Relaxed structures: Y5S7

In Y5S7, one S atom in 21 (site 2 of 4) was replaced by P, Se or Br. All runs used one cell of 36 atoms, in which the atoms and the lattice relaxed.

Y5S7 (C2/m), relaxed in r2SCAN+rVV10:
{"group": "C2/m", "cell": {"a": 12.805, "b": 3.799, "c": 11.56, "beta": 104.71}, "sites": [["S", "2d", 0, 0.5, 0.5], ["S", "4i", 0.0412, 0, 0.7849], ["S", "4i", 0.1591, 0.5, 0.0515], ["S", "4i", 0.2408, 0.5, 0.3526], ["Y", "2a", 0, 0, 0], ["Y", "4i", 0.112, 0, 0.4215], ["Y", "4i", 0.1994, 0.5, 0.8117]]}

Y5S7 (C2/m), relaxed in HSE06:
{"group": "C2/m", "cell": {"a": 12.826, "b": 3.799, "c": 11.561, "beta": 104.57}, "sites": [["S", "2d", 0, 0.5, 0.5], ["S", "4i", 0.0422, 0, 0.7852], ["S", "4i", 0.159, 0.5, 0.0512], ["S", "4i", 0.2406, 0.5, 0.3529], ["Y", "2a", 0, 0, 0], ["Y", "4i", 0.1117, 0, 0.4217], ["Y", "4i", 0.1997, 0.5, 0.8125]]}

P substituting for S (site 2 of 4) in Y5S7 (C2/m), 1 in 21, relaxed in r2SCAN:
36
Lattice="-6.4116 -5.7393 0.0019 -6.4116 5.7393 0.0019 2.9384 0 -11.2763" pbc="T T T"
S -1.581 -3.811 -10.657
S -1.575 0 -10.689
S -1.581 3.811 -10.657
Y -0.137 -1.908 -9.133
Y -6.563 0 -9.148
Y -0.137 1.908 -9.133
S -4.624 -1.903 -8.864
S -4.624 1.903 -8.864
S 1.788 0 -8.846
S -7.841 -1.908 -7.275
S -1.452 0 -7.315
S -7.841 1.908 -7.275
Y -3.268 -1.911 -6.533
Y -9.685 0 -6.519
Y -3.268 1.911 -6.533
S -4.985 -3.816 -5.724
S -4.962 0 -5.671
S -4.985 3.816 -5.724
Y -6.612 -1.916 -4.73
Y -0.202 0 -4.729
Y -6.612 1.916 -4.73
S -2.065 -1.926 -4.002
S -8.441 0 -3.995
S -2.065 1.926 -4.002
S -5.227 -1.865 -2.421
P -11.703 0 -2.431
S -5.227 1.865 -2.421
Y -9.781 -1.879 -2.099
Y -3.244 0 -2.094
Y -9.781 1.879 -2.099
S -8.284 0 -0.564
S -8.295 -3.817 -0.543
S -8.295 3.817 -0.543
Y -6.398 -1.916 -0.007
Y -12.791 0 -0.011
Y -6.398 1.916 -0.007

P substituting for S (site 2 of 4) in Y5S7 (C2/m), 1 in 21, relaxed in PBEsol:
36
Lattice="-6.3281 -5.6731 0.0046 -6.3281 5.6731 0.0046 2.905 0 -11.1277" pbc="T T T"
S -1.534 -3.768 -10.516
S -1.523 0 -10.544
S -1.534 3.768 -10.516
Y -0.123 -1.888 -8.979
Y -6.472 0 -9
Y -0.123 1.888 -8.979
S -4.546 -1.877 -8.744
S 1.785 0 -8.728
S -4.546 1.877 -8.744
S -7.741 -1.884 -7.19
S -1.44 0 -7.237
S -7.741 1.884 -7.19
Y -3.225 -1.891 -6.442
Y -9.557 0 -6.42
Y -3.225 1.891 -6.442
S -4.955 -3.773 -5.693
S -4.955 3.773 -5.693
S -4.916 0 -5.617
Y -6.538 -1.895 -4.662
Y -0.223 0 -4.681
Y -6.538 1.895 -4.662
S -2.049 -1.908 -3.927
S -8.343 0 -3.911
S -2.049 1.908 -3.927
S -5.153 -1.838 -2.397
P -11.559 0 -2.411
S -5.153 1.838 -2.397
Y -9.637 -1.862 -2.063
Y -3.18 0 -2.062
Y -9.637 1.862 -2.063
S -8.189 -3.77 -0.52
S -8.18 0 -0.543
S -8.189 3.77 -0.52
Y -6.301 -1.892 -0.007
Y -12.615 0 -0.003
Y -6.301 1.892 -0.007

P substituting for S (site 2 of 4) in Y5S7 (C2/m), 1 in 21, relaxed in r2SCAN+rVV10:
36
Lattice="-6.3866 -5.7218 0.0054 -6.3866 5.7218 0.0054 2.933 0 -11.2327" pbc="T T T"
S -1.564 -3.8 -10.612
S -1.556 0 -10.643
S -1.564 3.8 -10.612
Y -0.128 -1.903 -9.083
Y -6.531 0 -9.097
Y -0.128 1.903 -9.083
S -4.593 -1.895 -8.825
S 1.796 0 -8.811
S -4.593 1.895 -8.825
S -1.443 0 -7.29
S -7.806 -1.901 -7.246
S -7.806 1.901 -7.246
Y -3.252 -1.906 -6.504
Y -9.643 0 -6.485
Y -3.252 1.906 -6.504
S -4.973 -3.805 -5.712
S -4.946 0 -5.652
S -4.973 3.805 -5.712
Y -6.588 -1.911 -4.707
Y -0.207 0 -4.714
Y -6.588 1.911 -4.707
S -2.061 -1.922 -3.979
S -8.411 0 -3.967
S -2.061 1.922 -3.979
S -5.209 -1.858 -2.412
P -11.662 0 -2.42
S -5.209 1.858 -2.412
Y -9.738 -1.875 -2.088
Y -3.227 0 -2.086
Y -9.738 1.875 -2.088
S -8.252 0 -0.556
S -8.263 -3.804 -0.535
S -8.263 3.804 -0.535
Y -6.369 -1.909 -0.004
Y -12.738 0 -0.003
Y -6.369 1.909 -0.004

P substituting for S (site 2 of 4) in Y5S7 (C2/m), 1 in 21, relaxed in HSE06:
36
Lattice="-6.3975 -5.7246 -0.002 -6.3975 5.7246 -0.002 2.9251 0 -11.2389" pbc="T T T"
S -1.574 0 -10.66
S -1.581 -3.801 -10.626
S -1.581 3.801 -10.626
Y -0.141 -1.904 -9.106
Y -6.554 0 -9.127
Y -0.141 1.904 -9.106
S -4.623 -1.897 -8.84
S 1.775 0 -8.816
S -4.623 1.897 -8.84
S -7.828 -1.903 -7.257
S -1.454 0 -7.294
S -7.828 1.903 -7.257
Y -3.267 -1.906 -6.514
Y -9.668 0 -6.5
Y -3.267 1.906 -6.514
S -4.982 -3.806 -5.716
S -4.957 0 -5.66
S -4.982 3.806 -5.716
Y -6.599 -1.912 -4.719
Y -0.206 0 -4.718
Y -6.599 1.912 -4.719
S -2.064 -1.922 -3.991
S -8.424 0 -3.986
S -2.064 1.922 -3.991
S -5.21 -1.857 -2.416
P -11.68 0 -2.431
S -5.21 1.857 -2.416
Y -9.763 -1.874 -2.091
Y -3.233 0 -2.084
Y -9.763 1.874 -2.091
S -8.268 0 -0.562
S -8.279 -3.805 -0.541
S -8.279 3.805 -0.541
Y -6.382 -1.91 -0.012
Y -12.762 0 -0.017
Y -6.382 1.91 -0.012

Se substituting for S (site 2 of 4) in Y5S7 (C2/m), 1 in 21, relaxed in r2SCAN:
36
Lattice="-6.4378 -5.7183 -0.0092 -6.4378 5.7183 -0.0092 2.9309 0 -11.2686" pbc="T T T"
Y -9.954 0 -11.204
S -1.602 -3.812 -10.676
S -1.595 0 -10.699
S -1.602 3.812 -10.676
Y -6.615 0 -9.154
Y -0.192 -1.913 -9.145
Y -0.192 1.913 -9.145
S -4.67 -1.907 -8.871
S -4.67 1.907 -8.871
S 1.743 0 -8.808
S -7.884 -1.903 -7.291
S -1.494 0 -7.338
S -7.884 1.903 -7.291
Y -3.325 -1.916 -6.539
Y -9.738 0 -6.516
Y -3.325 1.916 -6.539
S -5.009 -3.813 -5.697
S -4.985 0 -5.657
S -5.009 3.813 -5.697
Y -0.26 0 -4.854
Y -6.637 -1.907 -4.75
Y -6.637 1.907 -4.75
S -2.075 -1.909 -3.999
S -8.498 0 -3.986
S -2.075 1.909 -3.999
Se -11.76 0 -2.462
S -5.245 -1.9 -2.43
S -5.245 1.9 -2.43
Y -9.71 -1.929 -2.098
Y -3.289 0 -2.109
Y -9.71 1.929 -2.098
S -8.313 -3.817 -0.574
S -8.311 0 -0.586
S -8.313 3.817 -0.574
Y -6.415 -1.904 -0.014
Y -6.415 1.904 -0.014

Se substituting for S (site 2 of 4) in Y5S7 (C2/m), 1 in 21, relaxed in PBEsol:
36
Lattice="-6.3579 -5.6539 -0.0089 -6.3579 5.6539 -0.0089 2.8949 0 -11.1201" pbc="T T T"
Y -9.825 0 -11.049
S -1.557 0 -10.562
S -1.564 -3.77 -10.539
S -1.564 3.77 -10.539
Y -0.186 -1.891 -9.009
Y -6.527 0 -9.017
Y -0.186 1.891 -9.009
S -4.6 -1.887 -8.751
S -4.6 1.887 -8.751
S 1.728 0 -8.681
S -1.481 0 -7.267
S -7.784 -1.88 -7.211
S -7.784 1.88 -7.211
Y -3.278 -1.894 -6.45
Y -3.278 1.894 -6.45
Y -9.609 0 -6.425
S -4.959 -3.77 -5.638
S -4.936 0 -5.599
S -4.959 3.77 -5.638
Y -0.273 0 -4.8
Y -6.568 -1.886 -4.688
Y -6.568 1.886 -4.688
S -2.057 -1.888 -3.927
S -8.402 0 -3.91
S -2.057 1.888 -3.927
S -5.18 -1.878 -2.409
Se -11.628 0 -2.439
S -5.18 1.878 -2.409
Y -9.586 -1.906 -2.071
Y -3.237 0 -2.083
Y -9.586 1.906 -2.071
S -8.216 -3.774 -0.555
S -8.216 0 -0.568
S -8.216 3.774 -0.555
Y -6.329 -1.883 -0.016
Y -6.329 1.883 -0.016

Se substituting for S (site 2 of 4) in Y5S7 (C2/m), 1 in 21, relaxed in r2SCAN+rVV10:
36
Lattice="-6.413 -5.7016 -0.0063 -6.413 5.7016 -0.0063 2.9246 0 -11.2249" pbc="T T T"
Y -9.908 0 -11.153
S -1.579 0 -10.655
S -1.586 -3.801 -10.632
S -1.586 3.801 -10.632
Y -0.184 -1.907 -9.1
Y -6.581 0 -9.104
Y -0.184 1.907 -9.1
S -4.639 -1.902 -8.832
S 1.747 0 -8.77
S -4.639 1.902 -8.832
S -7.848 -1.897 -7.264
S -1.484 0 -7.315
S -7.848 1.897 -7.264
Y -3.307 -1.91 -6.51
Y -9.695 0 -6.484
Y -3.307 1.91 -6.51
S -4.99 -3.802 -5.676
S -4.99 3.802 -5.676
S -4.97 0 -5.642
Y -0.262 0 -4.836
Y -6.615 -1.902 -4.729
Y -6.615 1.902 -4.729
S -2.07 -1.903 -3.976
S -8.468 0 -3.959
S -2.07 1.903 -3.976
Se -11.723 0 -2.45
S -5.229 -1.894 -2.423
S -5.229 1.894 -2.423
Y -9.673 -1.923 -2.09
Y -3.273 0 -2.102
Y -9.673 1.923 -2.09
S -8.282 -3.805 -0.567
S -8.281 0 -0.579
S -8.282 3.805 -0.567
Y -6.389 -1.899 -0.012
Y -6.389 1.899 -0.012

Se substituting for S (site 2 of 4) in Y5S7 (C2/m), 1 in 21, relaxed in HSE06:
36
Lattice="-6.4246 -5.7023 -0.0154 -6.4246 5.7023 -0.0154 2.914 0 -11.2294" pbc="T T T"
Y -9.945 0 -11.173
S -1.598 0 -10.67
S -1.606 -3.802 -10.647
S -1.606 3.802 -10.647
Y -0.201 -1.908 -9.118
Y -6.608 0 -9.132
Y -0.201 1.908 -9.118
S -4.673 -1.903 -8.848
S 1.724 0 -8.775
S -4.673 1.903 -8.848
S -7.874 -1.897 -7.277
S -1.499 0 -7.321
S -7.874 1.897 -7.277
Y -3.327 -1.91 -6.519
Y -9.725 0 -6.5
Y -3.327 1.91 -6.519
S -5.005 -3.802 -5.685
S -4.985 0 -5.652
S -5.005 3.802 -5.685
Y -0.264 0 -4.845
Y -6.627 -1.902 -4.744
Y -6.627 1.902 -4.744
S -2.076 -1.904 -3.986
S -8.484 0 -3.977
S -2.076 1.904 -3.986
Se -11.737 0 -2.466
S -5.229 -1.894 -2.428
S -5.229 1.894 -2.428
Y -9.691 -1.924 -2.097
Y -3.28 0 -2.1
Y -9.691 1.924 -2.097
S -8.298 -3.806 -0.574
S -8.296 0 -0.587
S -8.298 3.806 -0.574
Y -6.401 -1.899 -0.021
Y -6.401 1.899 -0.021

Br substituting for S (site 2 of 4) in Y5S7 (C2/m), 1 in 21, relaxed in r2SCAN:
36
Lattice="-6.4614 -5.7036 -0.0237 -6.4614 5.7036 -0.0237 2.9164 0 -11.2516" pbc="T T T"
Y -10.054 0 -11.104
S -1.626 -3.824 -10.701
S -1.62 0 -10.71
S -1.626 3.824 -10.701
Y -0.252 -1.919 -9.164
Y -6.656 0 -9.155
Y -0.252 1.919 -9.164
S -4.72 -1.922 -8.873
S -4.72 1.922 -8.873
S 1.677 0 -8.75
S -1.55 0 -7.376
S -7.93 -1.902 -7.309
S -7.93 1.902 -7.309
Y -3.376 -1.922 -6.537
Y -9.782 0 -6.51
Y -3.376 1.922 -6.537
S -5.031 -3.816 -5.65
S -5.024 0 -5.661
S -5.031 3.816 -5.65
Y -0.326 0 -4.976
Y -6.677 -1.903 -4.765
Y -6.677 1.903 -4.765
S -2.08 -1.884 -3.997
S -8.563 0 -3.975
S -2.08 1.884 -3.997
Br -11.821 0 -2.496
S -5.253 -1.944 -2.447
S -5.253 1.944 -2.447
Y -9.644 -1.982 -2.089
Y -3.322 0 -2.116
Y -9.644 1.982 -2.089
S -8.31 -3.831 -0.607
S -8.328 0 -0.609
S -8.31 3.831 -0.607
Y -6.435 -1.896 -0.031
Y -6.435 1.896 -0.031

Br substituting for S (site 2 of 4) in Y5S7 (C2/m), 1 in 21, relaxed in PBEsol:
36
Lattice="-6.3799 -5.6408 -0.0262 -6.3799 5.6408 -0.0262 2.8748 0 -11.0938" pbc="T T T"
Y -9.931 0 -10.948
S -1.599 -3.784 -10.56
S -1.596 0 -10.572
S -1.599 3.784 -10.56
Y -0.253 -1.896 -9.034
Y -6.57 0 -9.019
Y -0.253 1.896 -9.034
S -4.657 -1.905 -8.744
S -4.657 1.905 -8.744
S 1.651 0 -8.612
S -1.533 0 -7.303
S -7.826 -1.88 -7.229
S -7.826 1.88 -7.229
Y -3.319 -1.899 -6.443
Y -9.646 0 -6.42
Y -3.319 1.899 -6.443
S -4.967 -3.774 -5.571
S -4.963 0 -5.584
S -4.967 3.774 -5.571
Y -0.336 0 -4.911
Y -6.61 -1.882 -4.706
Y -6.61 1.882 -4.706
S -2.06 -1.861 -3.922
S -8.461 0 -3.902
S -2.06 1.861 -3.922
Br -11.676 0 -2.472
S -5.193 -1.926 -2.425
S -5.193 1.926 -2.425
Y -9.53 -1.953 -2.072
Y -3.284 0 -2.101
Y -9.53 1.953 -2.072
S -8.217 -3.791 -0.596
S -8.234 0 -0.592
S -8.217 3.791 -0.596
Y -6.352 -1.876 -0.034
Y -6.352 1.876 -0.034

Br substituting for S (site 2 of 4) in Y5S7 (C2/m), 1 in 21, relaxed in r2SCAN+rVV10:
36
Lattice="-6.436 -5.6867 -0.0215 -6.436 5.6867 -0.0215 2.9087 0 -11.2028" pbc="T T T"
Y -10.009 0 -11.052
S -1.613 -3.814 -10.655
S -1.609 0 -10.665
S -1.613 3.814 -10.655
Y -0.247 -1.912 -9.12
Y -6.623 0 -9.104
Y -0.247 1.912 -9.12
S -4.691 -1.918 -8.829
S -4.691 1.918 -8.829
S 1.679 0 -8.707
S -1.539 0 -7.35
S -7.892 -1.896 -7.28
S -7.892 1.896 -7.28
Y -3.354 -1.916 -6.505
Y -9.736 0 -6.477
Y -3.354 1.916 -6.505
S -5.006 -3.804 -5.619
S -5.003 0 -5.636
S -5.006 3.804 -5.619
Y -0.325 0 -4.952
Y -6.655 -1.897 -4.743
Y -6.655 1.897 -4.743
S -2.073 -1.878 -3.973
S -2.073 1.878 -3.973
S -8.531 0 -3.948
Br -11.782 0 -2.482
S -5.239 -1.94 -2.438
S -5.239 1.94 -2.438
Y -9.611 -1.972 -2.083
Y -3.311 0 -2.113
Y -9.611 1.972 -2.083
S -8.281 -3.82 -0.602
S -8.299 0 -0.601
S -8.281 3.82 -0.602
Y -6.41 -1.891 -0.029
Y -6.41 1.891 -0.029

Br substituting for S (site 2 of 4) in Y5S7 (C2/m), 1 in 21, relaxed in HSE06:
36
Lattice="-6.452 -5.6833 -0.0259 -6.452 5.6833 -0.0259 2.9082 0 -11.2138" pbc="T T T"
Y 2.858 0 -11.02
S -1.623 -3.812 -10.669
S -1.617 0 -10.677
S -1.623 3.812 -10.669
Y -0.258 -1.913 -9.138
Y -6.65 0 -9.129
Y -0.258 1.913 -9.138
S -4.721 -1.916 -8.849
S -4.721 1.916 -8.849
S 1.665 0 -8.72
S -1.556 0 -7.353
S -7.921 -1.895 -7.288
S -7.921 1.895 -7.288
Y -3.382 -1.918 -6.516
Y -9.777 0 -6.487
Y -3.382 1.918 -6.516
S -5.026 -3.802 -5.632
S -5.021 0 -5.648
S -5.026 3.802 -5.632
Y -0.32 0 -4.967
Y -6.663 -1.898 -4.753
Y -6.663 1.898 -4.753
S -2.078 -1.876 -3.986
S -8.549 0 -3.964
S -2.078 1.876 -3.986
Br -11.8 0 -2.491
S -5.239 -1.938 -2.44
S -5.239 1.938 -2.44
Y -9.626 -1.972 -2.078
Y -3.314 0 -2.104
Y -9.626 1.972 -2.078
S -8.3 -3.819 -0.605
S -8.318 0 -0.607
S -8.3 3.819 -0.605
Y -6.427 -1.888 -0.036
Y -6.427 1.888 -0.036
